Relaxed structures: Nb3Rh

A uniaxial stress strained Nb3Rh along [110]. Positive strain is tensile. The atoms and the rest of the lattice relaxed, so that the only stress is the imposed one.

Nb3Rh (Pm-3n), relaxed in optB88-vdW (VASP):
{"group": "Pm-3n", "cell": {"a": 5.156}, "sites": [["Nb", "6c", 0, 0.5, 0.25], ["Rh", "2a", 0, 0, 0]]}

Nb3Rh (Pm-3n), -1% uniaxial strain along [110], relaxed in r2SCAN (our DFT code):
{"group": "Cccm", "cell": {"a": 7.207, "b": 7.318, "c": 5.155}, "sites": [["Nb", "4b", 0, 0.5, 0.25], ["Nb", "8l", 0.1248, 0.1253, 0.5], ["Rh", "4e", 0.25, 0.25, 0]]}

Nb3Rh (Pm-3n), -1% uniaxial strain along [110], relaxed in PBEsol (our DFT code):
{"group": "Cccm", "cell": {"a": 7.151, "b": 7.262, "c": 5.115}, "sites": [["Nb", "4b", 0, 0.5, 0.25], ["Nb", "8l", 0.1248, 0.1252, 0.5], ["Rh", "4e", 0.25, 0.25, 0]]}

Nb3Rh (Pm-3n), -1% uniaxial strain along [110], relaxed in optPBE-vdW (VASP):
{"group": "Cccm", "cell": {"a": 7.24, "b": 7.353, "c": 5.178}, "sites": [["Nb", "4b", 0, 0.5, 0.25], ["Nb", "8l", 0.1248, 0.1252, 0.5], ["Rh", "4e", 0.25, 0.25, 0]]}

Nb3Rh (Pm-3n), -1% uniaxial strain along [110], relaxed in r2SCAN+SOC (our DFT code):
{"group": "Cccm", "cell": {"a": 7.207, "b": 7.318, "c": 5.155}, "sites": [["Nb", "4b", 0, 0.5, 0.25], ["Nb", "8l", 0.1248, 0.1253, 0.5], ["Rh", "4e", 0.25, 0.25, 0]]}

Nb3Rh (Pm-3n), -1% uniaxial strain along [110], relaxed in HSE06 (our DFT code):
{"group": "Cccm", "cell": {"a": 7.174, "b": 7.284, "c": 5.131}, "sites": [["Nb", "4b", 0, 0.5, 0.25], ["Nb", "8l", 0.1247, 0.1253, 0.5], ["Rh", "4e", 0.25, 0.25, 0]]}

Nb3Rh (Pm-3n), -0.5% uniaxial strain along [110], relaxed in r2SCAN (our DFT code):
{"group": "Cccm", "cell": {"a": 7.244, "b": 7.299, "c": 5.152}, "sites": [["Nb", "4b", 0, 0.5, 0.25], ["Nb", "8l", 0.1249, 0.1251, 0.5], ["Rh", "4e", 0.25, 0.25, 0]]}

Nb3Rh (Pm-3n), -0.5% uniaxial strain along [110], relaxed in PBEsol (our DFT code):
{"group": "Cccm", "cell": {"a": 7.188, "b": 7.243, "c": 5.112}, "sites": [["Nb", "4b", 0, 0.5, 0.25], ["Nb", "8l", 0.1249, 0.1251, 0.5], ["Rh", "4e", 0.25, 0.25, 0]]}

Nb3Rh (Pm-3n), -0.5% uniaxial strain along [110], relaxed in optPBE-vdW (VASP):
{"group": "Cccm", "cell": {"a": 7.276, "b": 7.333, "c": 5.175}, "sites": [["Nb", "4b", 0, 0.5, 0.25], ["Nb", "8l", 0.1249, 0.1251, 0.5], ["Rh", "4e", 0.25, 0.25, 0]]}

Nb3Rh (Pm-3n), -0.5% uniaxial strain along [110], relaxed in r2SCAN+SOC (our DFT code):
{"group": "Cccm", "cell": {"a": 7.244, "b": 7.299, "c": 5.151}, "sites": [["Nb", "4b", 0, 0.5, 0.25], ["Nb", "8l", 0.1249, 0.1251, 0.5], ["Rh", "4e", 0.25, 0.25, 0]]}

Nb3Rh (Pm-3n), -0.5% uniaxial strain along [110], relaxed in HSE06 (our DFT code):
{"group": "Cccm", "cell": {"a": 7.21, "b": 7.265, "c": 5.128}, "sites": [["Nb", "4b", 0, 0.5, 0.25], ["Nb", "8l", 0.1248, 0.1252, 0.5], ["Rh", "4e", 0.25, 0.25, 0]]}

Nb3Rh (Pm-3n), +0.5% uniaxial strain along [110], relaxed in r2SCAN (our DFT code):
{"group": "Cccm", "cell": {"a": 7.261, "b": 7.316, "c": 5.144}, "sites": [["Nb", "4b", 0, 0.5, 0.25], ["Nb", "8l", 0.1249, 0.1251, 0.5], ["Rh", "4e", 0.25, 0.25, 0]]}

Nb3Rh (Pm-3n), +0.5% uniaxial strain along [110], relaxed in PBEsol (our DFT code):
{"group": "Cccm", "cell": {"a": 7.205, "b": 7.26, "c": 5.104}, "sites": [["Nb", "4b", 0, 0.5, 0.25], ["Nb", "8l", 0.1249, 0.1251, 0.5], ["Rh", "4e", 0.25, 0.25, 0]]}

Nb3Rh (Pm-3n), +0.5% uniaxial strain along [110], relaxed in optPBE-vdW (VASP):
{"group": "Cccm", "cell": {"a": 7.293, "b": 7.349, "c": 5.167}, "sites": [["Nb", "4b", 0, 0.5, 0.25], ["Nb", "8l", 0.1249, 0.1251, 0.5], ["Rh", "4e", 0.25, 0.25, 0]]}

Nb3Rh (Pm-3n), +0.5% uniaxial strain along [110], relaxed in r2SCAN+SOC (our DFT code):
{"group": "Cccm", "cell": {"a": 7.261, "b": 7.316, "c": 5.144}, "sites": [["Nb", "4b", 0, 0.5, 0.25], ["Nb", "8l", 0.1249, 0.1251, 0.5], ["Rh", "4e", 0.25, 0.25, 0]]}

Nb3Rh (Pm-3n), +0.5% uniaxial strain along [110], relaxed in HSE06 (our DFT code):
{"group": "Cccm", "cell": {"a": 7.228, "b": 7.283, "c": 5.121}, "sites": [["Nb", "4b", 0, 0.5, 0.25], ["Nb", "8l", 0.1248, 0.1252, 0.5], ["Rh", "4e", 0.25, 0.25, 0]]}

Nb3Rh (Pm-3n), +1% uniaxial strain along [110], relaxed in r2SCAN (our DFT code):
{"group": "Cccm", "cell": {"a": 7.243, "b": 7.353, "c": 5.14}, "sites": [["Nb", "4b", 0, 0.5, 0.25], ["Nb", "8l", 0.1247, 0.1252, 0.5], ["Rh", "4e", 0.25, 0.25, 0]]}

Nb3Rh (Pm-3n), +1% uniaxial strain along [110], relaxed in PBEsol (our DFT code):
{"group": "Cccm", "cell": {"a": 7.186, "b": 7.296, "c": 5.1}, "sites": [["Nb", "4b", 0, 0.5, 0.25], ["Nb", "8l", 0.1248, 0.1251, 0.5], ["Rh", "4e", 0.25, 0.25, 0]]}

Nb3Rh (Pm-3n), +1% uniaxial strain along [110], relaxed in optB88-vdW (VASP):
{"group": "Cccm", "cell": {"a": 7.252, "b": 7.365, "c": 5.149}, "sites": [["Nb", "4b", 0, 0.5, 0.25], ["Nb", "8l", 0.1248, 0.1252, 0.5], ["Rh", "4e", 0.25, 0.25, 0]]}

Nb3Rh (Pm-3n), +1% uniaxial strain along [110], relaxed in optPBE-vdW (VASP):
{"group": "Cccm", "cell": {"a": 7.274, "b": 7.386, "c": 5.164}, "sites": [["Nb", "4b", 0, 0.5, 0.25], ["Nb", "8l", 0.1248, 0.1252, 0.5], ["Rh", "4e", 0.25, 0.25, 0]]}

Nb3Rh (Pm-3n), +1% uniaxial strain along [110], relaxed in r2SCAN+SOC (our DFT code):
{"group": "Cccm", "cell": {"a": 7.243, "b": 7.353, "c": 5.14}, "sites": [["Nb", "4b", 0, 0.5, 0.25], ["Nb", "8l", 0.1247, 0.1252, 0.5], ["Rh", "4e", 0.25, 0.25, 0]]}

Nb3Rh (Pm-3n), +1% uniaxial strain along [110], relaxed in HSE06 (our DFT code):
{"group": "Cccm", "cell": {"a": 7.21, "b": 7.319, "c": 5.117}, "sites": [["Nb", "4b", 0, 0.5, 0.25], ["Nb", "8l", 0.1247, 0.1253, 0.5], ["Rh", "4e", 0.25, 0.25, 0]]}

Nb3Rh (Pm-3n), +1% uniaxial strain along [110], other dimensions held, relaxed in r2SCAN (our DFT code):
{"group": "Cccm", "cell": {"a": 7.28, "b": 7.353, "c": 5.148}, "sites": [["Nb", "4b", 0, 0.5, 0.25], ["Nb", "8l", 0.1248, 0.1251, 0.5], ["Rh", "4e", 0.25, 0.25, 0]]}

Nb3Rh (Pm-3n), +1% uniaxial strain along [110], other dimensions held, relaxed in PBEsol (our DFT code):
{"group": "Cccm", "cell": {"a": 7.224, "b": 7.296, "c": 5.108}, "sites": [["Nb", "4b", 0, 0.5, 0.25], ["Nb", "8l", 0.1249, 0.1251, 0.5], ["Rh", "4e", 0.25, 0.25, 0]]}

Nb3Rh (Pm-3n), +1% uniaxial strain along [110], other dimensions held, relaxed in optPBE-vdW (VASP):
{"group": "Cccm", "cell": {"a": 7.313, "b": 7.386, "c": 5.171}, "sites": [["Nb", "4b", 0, 0.5, 0.25], ["Nb", "8l", 0.1249, 0.1251, 0.5], ["Rh", "4e", 0.25, 0.25, 0]]}

Nb3Rh (Pm-3n), +1% uniaxial strain along [110], other dimensions held, relaxed in r2SCAN+SOC (our DFT code):
{"group": "Cccm", "cell": {"a": 7.28, "b": 7.353, "c": 5.148}, "sites": [["Nb", "4b", 0, 0.5, 0.25], ["Nb", "8l", 0.1248, 0.1251, 0.5], ["Rh", "4e", 0.25, 0.25, 0]]}

Nb3Rh (Pm-3n), +1% uniaxial strain along [110], other dimensions held, relaxed in HSE06 (our DFT code):
{"group": "Cccm", "cell": {"a": 7.246, "b": 7.319, "c": 5.124}, "sites": [["Nb", "4b", 0, 0.5, 0.25], ["Nb", "8l", 0.1248, 0.1252, 0.5], ["Rh", "4e", 0.25, 0.25, 0]]}
